Relaxed structures: Ba3MoO6

In Ba3MoO6, one Ba atom in 12 (6-fold site) was replaced by Sr, Lu or Pb. All runs used one cell of 40 atoms, in which the atoms and the lattice relaxed.

Ba3MoO6 (C2/m), relaxed in r2SCAN+rVV10:
{"group": "C2/m", "cell": {"a": 10.455, "b": 6.055, "c": 6.302, "beta": 123.43}, "sites": [["Ba", "2a", 0, 0, 0], ["Ba", "4i", 0.2432, 0, 0.7287], ["Mo", "2d", 0, 0.5, 0.5], ["O", "4i", 0.2051, 0.5, 0.8013], ["O", "8j", 0.0591, 0.2761, 0.3524]]}

Sr substituting for Ba (6-fold site) in Ba3MoO6 (C2/m), 1 in 12, relaxed in r2SCAN:
{"group": "C2/m", "cell": {"a": 12.525, "b": 12.174, "c": 10.49, "beta": 123.94}, "sites": [["Ba", "2b", 0, 0.5, 0], ["Ba", "4h", 0, 0.2545, 0.5], ["Ba", "4i", 0.1269, 0, 0.7501], ["Ba", "4i", 0.1452, 0.5, 0.7656], ["Ba", "8j", 0.1316, 0.2458, 0.2524], ["Mo", "4e", 0.25, 0.25, 0], ["Mo", "4i", 0.2491, 0, 0.4973], ["O", "4i", 0.0975, 0, 0.2806], ["O", "4i", 0.1008, 0.5, 0.299], ["O", "8j", 0.1025, 0.2686, 0.794], ["O", "8j", 0.1587, 0.1383, 0.0357], ["O", "8j", 0.1689, 0.1112, 0.5463], ["O", "8j", 0.1791, 0.3889, 0.5647], ["O", "8j", 0.1826, 0.3611, 0.069], ["Sr", "2a", 0, 0, 0]]}

Sr substituting for Ba (6-fold site) in Ba3MoO6 (C2/m), 1 in 12, relaxed in PBEsol:
{"group": "C2/m", "cell": {"a": 12.433, "b": 12.061, "c": 10.377, "beta": 123.67}, "sites": [["Ba", "2b", 0, 0.5, 0], ["Ba", "4h", 0, 0.2547, 0.5], ["Ba", "4i", 0.1286, 0, 0.7502], ["Ba", "4i", 0.1459, 0.5, 0.7664], ["Ba", "8j", 0.1328, 0.2465, 0.2528], ["Mo", "4e", 0.25, 0.25, 0], ["Mo", "4i", 0.2488, 0, 0.497], ["O", "4i", 0.0955, 0, 0.2815], ["O", "4i", 0.0989, 0.5, 0.2989], ["O", "8j", 0.1006, 0.2683, 0.7938], ["O", "8j", 0.16, 0.1376, 0.0393], ["O", "8j", 0.1706, 0.1122, 0.5505], ["O", "8j", 0.1802, 0.3881, 0.5677], ["O", "8j", 0.1833, 0.3621, 0.0713], ["Sr", "2a", 0, 0, 0]]}

Sr substituting for Ba (6-fold site) in Ba3MoO6 (C2/m), 1 in 12, relaxed in r2SCAN+rVV10:
{"group": "C2/m", "cell": {"a": 12.492, "b": 12.112, "c": 10.444, "beta": 124.04}, "sites": [["Ba", "2b", 0, 0.5, 0], ["Ba", "4h", 0, 0.2542, 0.5], ["Ba", "4i", 0.126, 0, 0.7495], ["Ba", "4i", 0.1448, 0.5, 0.7655], ["Ba", "8j", 0.1309, 0.2461, 0.2522], ["Mo", "4e", 0.25, 0.25, 0], ["Mo", "4i", 0.2495, 0, 0.4976], ["O", "4i", 0.0975, 0, 0.2803], ["O", "4i", 0.0997, 0.5, 0.2977], ["O", "8j", 0.102, 0.2696, 0.7934], ["O", "8j", 0.1579, 0.1381, 0.0348], ["O", "8j", 0.1692, 0.1114, 0.5469], ["O", "8j", 0.1788, 0.3884, 0.5644], ["O", "8j", 0.1832, 0.3614, 0.07], ["Sr", "2a", 0, 0, 0]]}

Lu substituting for Ba (6-fold site) in Ba3MoO6 (C2/m), 1 in 12, spin-polarized, relaxed in r2SCAN:
{"group": "C2/m", "cell": {"a": 12.312, "b": 12.188, "c": 10.564, "beta": 124.15}, "sites": [["Ba", "2b", 0, 0.5, 0], ["Ba", "4h", 0, 0.2559, 0.5], ["Ba", "4i", 0.1139, 0, 0.7507], ["Ba", "4i", 0.1551, 0.5, 0.7753], ["Ba", "8j", 0.1212, 0.2343, 0.2401], ["Lu", "2a", 0, 0, 0], ["Mo", "4e", 0.25, 0.25, 0], ["Mo", "4i", 0.2454, 0.5, 0.5022], ["O", "4i", 0.0968, 0, 0.2431], ["O", "4i", 0.1092, 0.5, 0.3011], ["O", "8j", 0.1075, 0.2808, 0.7958], ["O", "8j", 0.1381, 0.1328, 0.0138], ["O", "8j", 0.1468, 0.1084, 0.5021], ["O", "8j", 0.1779, 0.3917, 0.5693], ["O", "8j", 0.1849, 0.3595, 0.0769]]}

Lu substituting for Ba (6-fold site) in Ba3MoO6 (C2/m), 1 in 12, spin-polarized, relaxed in PBEsol:
{"group": "C2/m", "cell": {"a": 12.212, "b": 12.08, "c": 10.444, "beta": 123.92}, "sites": [["Ba", "2b", 0, 0.5, 0], ["Ba", "4h", 0, 0.2576, 0.5], ["Ba", "4i", 0.1135, 0, 0.7463], ["Ba", "4i", 0.1562, 0.5, 0.7766], ["Ba", "8j", 0.1218, 0.2344, 0.2412], ["Lu", "2a", 0, 0, 0], ["Mo", "4e", 0.25, 0.25, 0], ["Mo", "4i", 0.246, 0.5, 0.5024], ["O", "4i", 0.0945, 0, 0.2441], ["O", "4i", 0.1071, 0.5, 0.3005], ["O", "8j", 0.1054, 0.282, 0.7954], ["O", "8j", 0.1389, 0.1332, 0.0157], ["O", "8j", 0.1466, 0.1094, 0.5047], ["O", "8j", 0.18, 0.3908, 0.5733], ["O", "8j", 0.1866, 0.3601, 0.0796]]}

Lu substituting for Ba (6-fold site) in Ba3MoO6 (C2/m), 1 in 12, spin-polarized, relaxed in r2SCAN+rVV10:
{"group": "C2/m", "cell": {"a": 12.284, "b": 12.125, "c": 10.489, "beta": 124.21}, "sites": [["Ba", "2b", 0, 0.5, 0], ["Ba", "4h", 0, 0.2557, 0.5], ["Ba", "4i", 0.1136, 0, 0.7484], ["Ba", "4i", 0.1548, 0.5, 0.7757], ["Ba", "8j", 0.1219, 0.236, 0.2415], ["Lu", "2a", 0, 0, 0], ["Mo", "4e", 0.25, 0.25, 0], ["Mo", "4i", 0.2448, 0.5, 0.5015], ["O", "4i", 0.0971, 0, 0.2452], ["O", "4i", 0.1065, 0.5, 0.2994], ["O", "8j", 0.1066, 0.2813, 0.7949], ["O", "8j", 0.138, 0.1329, 0.0141], ["O", "8j", 0.1489, 0.1088, 0.5065], ["O", "8j", 0.178, 0.391, 0.5692], ["O", "8j", 0.1857, 0.3602, 0.0781]]}

Pb substituting for Ba (6-fold site) in Ba3MoO6 (C2/m), 1 in 12, relaxed in r2SCAN:
{"group": "C2/m", "cell": {"a": 12.564, "b": 12.166, "c": 10.497, "beta": 123.75}, "sites": [["Ba", "2b", 0, 0.5, 0], ["Ba", "4h", 0, 0.2529, 0.5], ["Ba", "4i", 0.1299, 0, 0.7545], ["Ba", "4i", 0.1438, 0.5, 0.7632], ["Ba", "8j", 0.1321, 0.2443, 0.2525], ["Mo", "4e", 0.25, 0.25, 0], ["Mo", "4i", 0.2487, 0.5, 0.4994], ["O", "4i", 0.0971, 0, 0.2854], ["O", "4i", 0.0993, 0.5, 0.2977], ["O", "8j", 0.1021, 0.2619, 0.7941], ["O", "8j", 0.1647, 0.1378, 0.0434], ["O", "8j", 0.1727, 0.1116, 0.551], ["O", "8j", 0.1781, 0.3891, 0.5637], ["O", "8j", 0.1796, 0.361, 0.0645], ["Pb", "2a", 0, 0, 0]]}

Pb substituting for Ba (6-fold site) in Ba3MoO6 (C2/m), 1 in 12, relaxed in PBEsol:
{"group": "C2/m", "cell": {"a": 12.472, "b": 12.055, "c": 10.383, "beta": 123.45}, "sites": [["Ba", "2b", 0, 0.5, 0], ["Ba", "4h", 0, 0.2526, 0.5], ["Ba", "4i", 0.1319, 0, 0.7551], ["Ba", "4i", 0.144, 0.5, 0.7631], ["Ba", "8j", 0.1334, 0.2449, 0.253], ["Mo", "4e", 0.25, 0.25, 0], ["Mo", "4i", 0.2487, 0.5, 0.4993], ["O", "4i", 0.0956, 0, 0.287], ["O", "4i", 0.0972, 0.5, 0.2974], ["O", "8j", 0.1001, 0.2605, 0.7939], ["O", "8j", 0.1668, 0.1371, 0.0481], ["O", "8j", 0.1746, 0.1125, 0.5556], ["O", "8j", 0.1789, 0.3883, 0.566], ["O", "8j", 0.1799, 0.362, 0.0662], ["Pb", "2a", 0, 0, 0]]}

Pb substituting for Ba (6-fold site) in Ba3MoO6 (C2/m), 1 in 12, relaxed in r2SCAN+rVV10:
{"group": "C2/m", "cell": {"a": 12.532, "b": 12.097, "c": 10.448, "beta": 123.83}, "sites": [["Ba", "2b", 0, 0.5, 0], ["Ba", "4h", 0, 0.2526, 0.5], ["Ba", "4i", 0.1292, 0, 0.7537], ["Ba", "4i", 0.1431, 0.5, 0.7632], ["Ba", "8j", 0.1314, 0.2449, 0.2524], ["Mo", "4e", 0.25, 0.25, 0], ["Mo", "4i", 0.2486, 0.5, 0.4995], ["O", "4i", 0.097, 0, 0.2851], ["O", "4i", 0.0984, 0.5, 0.2967], ["O", "8j", 0.1015, 0.2627, 0.7934], ["O", "8j", 0.1642, 0.1375, 0.043], ["O", "8j", 0.1729, 0.1119, 0.5516], ["O", "8j", 0.1781, 0.3886, 0.5636], ["O", "8j", 0.1801, 0.3615, 0.0654], ["Pb", "2a", 0, 0, 0]]}
